Relaxed structures: SrAgSi

In SrAgSi, one Ag atom in 10 was replaced by Zn, Pd or Au. All runs used one cell of 30 atoms, in which the atoms and the lattice relaxed.

SrAgSi (I-4m2), relaxed in HSE06:
{"group": "I-4m2", "cell": {"a": 4.458, "c": 15.369}, "sites": [["Ag", "4e", 0, 0, 0.4089], ["Si", "4f", 0, 0.5, 0.1746], ["Sr", "2a", 0, 0, 0], ["Sr", "2d", 0, 0.5, 0.75]]}

Zn substituting for Ag in SrAgSi (I-4m2), 1 in 10, relaxed in r2SCAN:
30
Lattice="8.9164 -4.4213 0 -4.4572 -8.8405 0 6.6868 2.2096 -7.596" pbc="T T T"
Sr 6.695 -2.205 -7.584
Sr 11.137 -2.217 -7.584
Ag 13.374 -4.422 -6.325
Ag 8.912 -8.857 -6.216
Ag 4.464 -4.406 -6.216
Ag 8.931 -4.42 -6.2
Ag 8.901 -0.002 -6.2
Si 6.683 -8.87 -4.968
Si 2.229 -4.421 -4.972
Si 6.692 -4.392 -4.968
Si 11.192 -4.426 -4.953
Si 6.64 0.004 -4.953
Sr -0.003 -6.636 -3.787
Sr 4.453 -6.632 -3.814
Sr 8.922 -6.631 -3.814
Sr 4.462 -2.206 -3.787
Sr 8.916 -2.211 -3.784
Si 2.247 -8.856 -2.62
Si 6.698 -8.743 -2.622
Si 6.677 -4.519 -2.622
Si 2.229 -4.421 -2.64
Si 2.212 0.014 -2.62
Ag 2.235 -11.098 -1.388
Ag -2.233 -6.583 -1.388
Ag 2.232 -6.632 -1.374
Ag 2.227 -2.209 -1.374
Zn 6.688 -6.631 -1.343
Sr 0.001 -8.841 -0.008
Sr 4.446 -8.83 -0.008
Sr 0.013 -0.012 -0.008

Zn substituting for Ag in SrAgSi (I-4m2), 1 in 10, relaxed in PBEsol:
30
Lattice="8.7869 -4.3634 0 -4.3926 -8.7251 0 6.5898 2.1808 -7.5469" pbc="T T T"
Sr 6.6 -2.183 -7.539
Sr 10.973 -2.181 -7.539
Ag 13.18 -4.364 -6.275
Ag 8.783 -8.739 -6.178
Ag 4.398 -4.35 -6.178
Ag 8.801 -4.364 -6.164
Ag 8.773 0 -6.164
Si 6.586 -8.743 -4.942
Si 2.197 -4.363 -4.943
Si 11.023 -4.363 -4.934
Si 6.595 -4.346 -4.942
Si 6.551 -0.001 -4.934
Sr -0.001 -6.546 -3.766
Sr 4.39 -6.545 -3.784
Sr 8.791 -6.544 -3.784
Sr 4.395 -2.179 -3.766
Sr 8.787 -2.182 -3.762
Si 2.208 -8.739 -2.6
Si 6.598 -8.648 -2.598
Si 2.197 -4.363 -2.612
Si 6.583 -4.442 -2.598
Si 2.186 0.013 -2.6
Ag 2.201 -10.946 -1.377
Ag -2.2 -6.505 -1.377
Ag 2.205 -6.547 -1.365
Ag 2.189 -2.178 -1.365
Zn 6.59 -6.545 -1.324
Sr 0.001 -8.725 -0.01
Sr 4.38 -8.722 -0.006
Sr 0.014 -0.004 -0.006

Zn substituting for Ag in SrAgSi (I-4m2), 1 in 10, relaxed in HSE06:
30
Lattice="8.9283 -4.4306 0 -4.464 -8.8609 0 6.6961 2.2152 -7.6748" pbc="T T T"
Sr 6.704 -2.214 -7.654
Sr 11.152 -2.216 -7.654
Ag 13.392 -4.431 -6.38
Ag 8.923 -8.879 -6.277
Ag 4.47 -4.412 -6.277
Ag 8.942 -4.431 -6.263
Ag 8.914 0.001 -6.263
Si 6.692 -8.912 -5.002
Si 2.232 -4.43 -5.01
Si 6.701 -4.38 -5.002
Si 11.211 -4.433 -4.984
Si 6.646 0.002 -4.984
Sr 4.466 -6.646 -3.858
Sr 8.926 -6.646 -3.858
Sr 0.001 -6.655 -3.822
Sr 4.463 -2.206 -3.822
Sr 8.928 -2.215 -3.823
Si 2.262 -8.872 -2.666
Si 6.713 -8.767 -2.67
Si 6.679 -4.525 -2.67
Si 2.232 -4.43 -2.691
Si 2.202 0.011 -2.666
Ag 2.236 -11.12 -1.408
Ag -2.236 -6.602 -1.408
Ag 2.244 -6.643 -1.393
Ag 2.22 -2.218 -1.393
Zn 6.696 -6.646 -1.349
Sr 0 -8.861 -0.014
Sr 4.445 -8.846 -0.013
Sr 0.02 -0.015 -0.013

Pd substituting for Ag in SrAgSi (I-4m2), 1 in 10, relaxed in r2SCAN:
30
Lattice="8.9518 -4.4621 0 -4.4747 -8.9218 0 6.7133 2.2298 -7.5099" pbc="T T T"
Sr 6.714 -6.692 -7.498
Ag 13.427 -4.463 -6.182
Ag 8.944 -8.914 -6.126
Ag 4.485 -4.47 -6.126
Ag 8.929 -4.466 -6.129
Ag 8.974 0.003 -6.129
Si 6.719 -8.921 -4.872
Si 2.238 -4.461 -4.937
Si 6.709 -4.464 -4.872
Si 11.185 -4.46 -4.944
Si 6.719 -0.003 -4.944
Sr -0.002 -6.695 -3.767
Sr 4.479 -2.228 -3.767
Sr 4.476 -6.695 -3.719
Sr 8.952 -6.69 -3.719
Sr 8.952 -2.232 -3.746
Si 2.221 -8.926 -2.613
Si 2.238 -4.461 -2.605
Si 2.256 0.003 -2.613
Si 6.714 -8.858 -2.529
Si 6.714 -4.526 -2.529
Pd 6.714 -6.692 -1.473
Ag 2.227 -11.166 -1.375
Ag -2.225 -6.678 -1.375
Ag 2.201 -6.691 -1.373
Ag 2.276 -2.231 -1.373
Sr 4.467 -8.895 -0.022
Sr 4.478 -4.486 -0.003
Sr -0.001 -4.436 -0.003
Sr 0.01 -0.027 -0.022

Pd substituting for Ag in SrAgSi (I-4m2), 1 in 10, relaxed in PBEsol:
30
Lattice="8.8206 -4.3951 0 -4.4095 -8.7887 0 6.6151 2.1968 -7.4758" pbc="T T T"
Sr 6.616 -6.592 -7.463
Ag 13.231 -4.395 -6.154
Ag 8.815 -8.78 -6.105
Ag 4.417 -4.404 -6.105
Ag 8.803 -4.399 -6.104
Ag 8.838 0.003 -6.104
Si 6.621 -8.789 -4.865
Si 2.205 -4.395 -4.916
Si 6.611 -4.396 -4.865
Si 11.022 -4.396 -4.918
Si 6.619 0 -4.918
Sr -0.003 -6.594 -3.752
Sr 4.414 -2.195 -3.752
Sr 4.413 -6.595 -3.7
Sr 8.818 -6.59 -3.7
Sr 8.82 -2.198 -3.729
Si 2.187 -8.793 -2.591
Si 2.205 -4.395 -2.586
Si 2.224 0.004 -2.591
Si 6.615 -8.728 -2.525
Si 6.616 -4.457 -2.525
Ag 2.195 -11.001 -1.367
Ag -2.194 -6.577 -1.367
Ag 2.168 -6.591 -1.362
Pd 6.616 -6.592 -1.443
Ag 2.243 -2.198 -1.362
Sr 4.409 -8.762 -0.021
Sr -0.007 -4.365 -0.006
Sr 4.418 -4.424 -0.006
Sr 0.002 -0.027 -0.021

Pd substituting for Ag in SrAgSi (I-4m2), 1 in 10, relaxed in HSE06:
30
Lattice="8.9831 -4.4807 0 -4.4894 -8.9571 0 6.7362 2.2382 -7.5545" pbc="T T T"
Sr 6.738 -6.72 -7.541
Ag 8.97 -8.951 -6.151
Ag 4.506 -4.488 -6.151
Ag 8.953 -4.484 -6.161
Ag 13.474 -4.482 -6.204
Ag 9.012 0.002 -6.161
Si 2.246 -4.479 -4.966
Si 11.221 -4.471 -4.972
Si 6.744 -0.012 -4.972
Si 6.742 -8.955 -4.872
Si 6.734 -4.485 -4.872
Sr 0 -6.721 -3.789
Sr 4.493 -2.237 -3.789
Sr 8.983 -2.241 -3.767
Sr 4.49 -6.724 -3.741
Sr 8.986 -6.715 -3.741
Si 2.223 -8.957 -2.647
Si 2.246 -4.479 -2.642
Si 2.27 -0.002 -2.647
Si 6.741 -8.893 -2.536
Si 6.735 -4.547 -2.536
Pd 6.738 -6.72 -1.506
Ag 2.234 -11.205 -1.392
Ag -2.231 -6.711 -1.392
Ag 2.206 -6.716 -1.39
Ag 2.287 -2.243 -1.39
Sr 4.478 -8.928 -0.029
Sr 0.004 -4.455 -0.001
Sr 4.489 -4.503 -0.001
Sr 0.015 -0.031 -0.029

Au substituting for Ag in SrAgSi (I-4m2), 1 in 10, relaxed in r2SCAN:
30
Lattice="8.9057 -4.4417 0 -4.4526 -8.8829 0 6.6791 2.2206 -7.5964" pbc="T T T"
Sr 6.679 -6.662 -7.591
Ag 8.906 -8.888 -6.216
Ag 4.453 -4.437 -6.216
Ag 8.91 -4.435 -6.208
Ag 13.358 -4.442 -6.224
Ag 8.902 -0.007 -6.208
Si 6.68 -8.899 -4.968
Si 2.226 -4.442 -4.974
Si 6.679 -4.426 -4.968
Si 11.143 -4.446 -4.949
Si 6.668 0.005 -4.949
Sr -0.001 -6.665 -3.792
Sr 4.452 -6.662 -3.8
Sr 8.907 -6.663 -3.8
Sr 4.453 -2.218 -3.792
Sr 8.906 -2.221 -3.793
Si 2.239 -8.888 -2.621
Si 6.681 -8.842 -2.631
Si 6.677 -4.482 -2.631
Si 2.226 -4.442 -2.639
Si 2.214 0.005 -2.621
Ag 2.229 -11.122 -1.386
Ag 2.215 -6.658 -1.377
Au 6.679 -6.662 -1.4
Ag -2.228 -6.644 -1.386
Ag 2.238 -2.225 -1.377
Sr 4.47 -8.855 -0.011
Sr 4.47 -4.472 -0.007
Sr 8.889 -4.47 -0.011
Sr -0.017 -4.411 -0.007

Au substituting for Ag in SrAgSi (I-4m2), 1 in 10, relaxed in PBEsol:
30
Lattice="8.7833 -4.3832 0 -4.3915 -8.766 0 6.5874 2.1914 -7.5443" pbc="T T T"
Sr 6.588 -6.575 -7.539
Ag 8.784 -8.77 -6.175
Ag 4.391 -4.38 -6.175
Ag 8.786 -4.377 -6.168
Ag 13.175 -4.383 -6.182
Ag 8.78 -0.006 -6.168
Si 6.588 -8.779 -4.941
Si 2.196 -4.383 -4.945
Si 6.587 -4.37 -4.941
Si 10.988 -4.388 -4.927
Si 6.579 0.005 -4.927
Sr 0 -6.577 -3.767
Sr 4.391 -6.574 -3.772
Sr 8.785 -6.575 -3.772
Sr 4.392 -2.189 -3.767
Sr 8.783 -2.192 -3.767
Si 2.205 -8.77 -2.598
Si 6.588 -8.736 -2.605
Si 2.196 -4.383 -2.611
Si 6.587 -4.414 -2.605
Si 2.187 0.004 -2.598
Ag 2.198 -10.972 -1.374
Ag -2.198 -6.561 -1.374
Ag 2.185 -6.572 -1.367
Au 6.588 -6.575 -1.387
Ag 2.207 -2.195 -1.367
Sr 4.405 -8.743 -0.009
Sr -0.014 -4.358 -0.006
Sr 4.406 -4.408 -0.006
Sr 8.77 -4.406 -0.009

Au substituting for Ag in SrAgSi (I-4m2), 1 in 10, relaxed in HSE06:
30
Lattice="8.9192 -4.4504 0 -4.4593 -8.9004 0 6.6893 2.225 -7.6683" pbc="T T T"
Sr 6.689 -6.676 -7.663
Ag 8.922 -8.907 -6.272
Ag 13.379 -4.451 -6.29
Ag 4.457 -4.444 -6.272
Ag 8.927 -4.442 -6.259
Ag 8.911 -0.009 -6.259
Si 6.691 -8.941 -5.004
Si 2.23 -4.45 -5.007
Si 11.17 -4.46 -4.969
Si 6.688 -4.41 -5.004
Si 6.669 0.009 -4.969
Sr 0.002 -6.683 -3.823
Sr 4.464 -6.673 -3.84
Sr 8.915 -6.678 -3.84
Sr 4.458 -2.217 -3.823
Sr 8.919 -2.225 -3.828
Si 2.262 -8.904 -2.653
Si 6.696 -8.841 -2.68
Si 2.23 -4.45 -2.682
Si 6.683 -4.51 -2.68
Si 2.197 0.003 -2.653
Ag 2.234 -11.151 -1.41
Ag 2.22 -6.668 -1.393
Au 6.689 -6.676 -1.407
Ag -2.234 -6.649 -1.41
Ag 2.24 -2.233 -1.393
Sr 4.483 -8.862 -0.014
Sr 4.486 -4.487 -0.005
Sr 8.896 -4.489 -0.014
Sr -0.026 -4.414 -0.005
